Relaxed structures: TiMoS4

Hydrostatic pressure was applied to TiMoS4. The atoms and the lattice relaxed at each pressure.

TiMoS4 (P-6m2), at 2 GPa, relaxed in PBE+D3(BJ) (GPAW):
{"group": "P-6m2", "cell": {"a": 3.198, "c": 11.573}, "sites": [["Mo", "1c", "1/3", "2/3", 0], ["S", "2g", 0, 0, 0.1332], ["S", "2h", "1/3", "2/3", 0.3681], ["Ti", "1b", 0, 0, 0.5]]}

TiMoS4 (P-6m2), at 4 GPa, relaxed in PBE+D3(BJ) (GPAW):
{"group": "P-6m2", "cell": {"a": 3.18, "c": 11.381}, "sites": [["Mo", "1c", "1/3", "2/3", 0], ["S", "2g", 0, 0, 0.1356], ["S", "2h", "1/3", "2/3", 0.3661], ["Ti", "1b", 0, 0, 0.5]]}

TiMoS4 (P-6m2), at 6 GPa, relaxed in PBE+D3(BJ) (GPAW):
{"group": "P-6m2", "cell": {"a": 3.162, "c": 11.243}, "sites": [["Mo", "1c", "1/3", "2/3", 0], ["S", "2g", 0, 0, 0.1374], ["S", "2h", "1/3", "2/3", 0.3645], ["Ti", "1b", 0, 0, 0.5]]}
